Relaxed structures: InGa2AlSb4

Films of InGa2AlSb4 with (11-20) faces were cut to different thicknesses. Each has the bulk's composition, and bare surfaces. Indices refer to the conventional cell of the ordered crystal (P3m1). The in-plane lattice was held at the bulk's, and all atoms relaxed.

InGa2AlSb4 (P3m1), relaxed in PBEsol (VASP):
{"group": "P3m1", "cell": {"a": 4.391, "c": 14.486}, "sites": [["Al", "1a", 0, 0, 0.9932], ["Ga", "1a", 0, 0, 0.5064], ["Ga", "1b", "1/3", "2/3", 0.7492], ["In", "1b", "1/3", "2/3", 0.2532], ["Sb", "1a", 0, 0, 0.1774], ["Sb", "1a", 0, 0, 0.6902], ["Sb", "1b", "1/3", "2/3", 0.4474], ["Sb", "1b", "1/3", "2/3", 0.9331]]}

The (11-20) surface of InGa2AlSb4 (P3m1), 4.4 Å film, relaxed in PBEsol (VASP):
16
Lattice="14.4857 0 0 0 7.605 0 0 0 15.1957" pbc="T T F"
Sb 12.042 6.289 6.043
Sb 1.054 3.887 6.256
Sb 8.191 3.941 6.269
Sb 4.627 6.167 6.302
Al 14.384 6.055 7.235
Ga 3.449 4.037 7.293
In 10.781 4.132 7.311
Ga 7.035 6.053 7.32
Ga 3.449 0.234 7.903
In 10.781 0.33 7.885
Ga 7.035 2.25 7.876
Al 14.384 2.253 7.96
Sb 1.054 0.084 8.94
Sb 8.191 0.138 8.927
Sb 4.627 2.364 8.894
Sb 12.042 2.486 9.152

The (11-20) surface of InGa2AlSb4 (P3m1), 6.6 Å film, relaxed in PBEsol (VASP):
24
Lattice="14.4857 0 0 0 7.605 0 0 0 17.3913" pbc="T T F"
Sb 11.945 6.567 6.114
Sb 8.012 3.644 6.29
Sb 0.994 3.653 6.29
Sb 4.524 6.471 6.323
In 10.701 4.195 6.86
Ga 3.451 4.179 7.03
Ga 6.992 5.946 7.034
Al 14.357 5.938 6.999
Sb 1.045 0.058 8.696
Sb 8.19 0.057 8.696
Sb 4.618 2.444 8.696
Sb 12.022 2.505 8.696
Al 0.241 2.697 8.696
Ga 7.324 2.678 8.696
Ga 3.743 7.435 8.696
In 11.072 7.412 8.696
Ga 3.451 4.179 10.362
Ga 6.992 5.946 10.357
Al 14.357 5.938 10.392
In 10.701 4.195 10.531
Sb 8.012 3.644 11.101
Sb 0.994 3.653 11.101
Sb 4.524 6.471 11.068
Sb 11.945 6.567 11.278

The (11-20) surface of InGa2AlSb4 (P3m1), 8.8 Å film, relaxed in PBEsol (VASP):
32
Lattice="14.4857 0 0 0 7.605 0 0 0 19.587" pbc="T T F"
Sb 11.958 6.51 5.995
Sb 0.978 3.686 6.303
Sb 8.015 3.696 6.327
Sb 4.497 6.424 6.358
In 10.677 4.251 6.978
Ga 3.4 4.182 7.146
Ga 6.932 5.928 7.149
Al 14.306 5.929 7.067
In 10.989 7.504 8.464
Al 0.177 2.606 8.612
Ga 7.283 2.601 8.644
Ga 3.698 7.528 8.641
Sb 1.016 0.034 8.728
Sb 8.147 0.042 8.723
Sb 4.593 2.468 8.749
Sb 11.977 2.521 8.743
Sb 4.593 6.271 10.838
Sb 11.977 6.324 10.844
Ga 3.698 3.725 10.946
Sb 1.016 3.836 10.859
Sb 8.147 3.845 10.864
Ga 7.283 6.403 10.942
Al 0.177 6.409 10.975
In 10.989 3.702 11.123
Ga 3.4 0.38 12.441
Ga 6.932 2.125 12.438
Al 14.306 2.126 12.52
In 10.677 0.449 12.609
Sb 4.497 2.621 13.229
Sb 0.978 7.489 13.284
Sb 8.015 7.498 13.26
Sb 11.958 2.707 13.592

The (11-20) surface of InGa2AlSb4 (P3m1), 11.0 Å film, relaxed in PBEsol (VASP):
40
Lattice="14.4857 0 0 0 7.605 0 0 0 21.7826" pbc="T T F"
Sb 11.933 6.545 6.026
Sb 0.968 3.679 6.328
Sb 7.974 3.688 6.345
Sb 4.481 6.444 6.389
In 10.651 4.255 6.898
Ga 3.385 4.198 7.149
Al 14.285 5.924 7.063
Ga 6.914 5.93 7.158
In 10.965 7.498 8.515
Sb 11.98 2.505 8.603
Al 0.175 2.605 8.641
Sb 1.006 0.036 8.704
Sb 8.129 0.053 8.722
Sb 4.571 2.462 8.737
Ga 7.248 2.603 8.668
Ga 3.682 7.522 8.68
In 10.932 3.739 10.891
Sb 1.021 3.802 10.891
Ga 3.699 3.789 10.891
Sb 8.099 3.8 10.891
Al 0.144 6.345 10.891
Sb 4.572 6.325 10.891
Ga 7.26 6.343 10.891
Sb 11.949 6.345 10.891
Sb 4.571 2.462 13.046
Sb 1.006 0.036 13.078
Sb 8.129 0.053 13.06
Al 0.175 2.605 13.142
Ga 7.248 2.603 13.114
Ga 3.682 7.522 13.103
Sb 11.98 2.505 13.18
In 10.965 7.498 13.267
Ga 3.385 4.198 14.634
Ga 6.914 5.93 14.625
Al 14.285 5.924 14.72
In 10.651 4.255 14.884
Sb 7.974 3.688 15.438
Sb 4.481 6.444 15.394
Sb 0.968 3.679 15.455
Sb 11.933 6.545 15.756
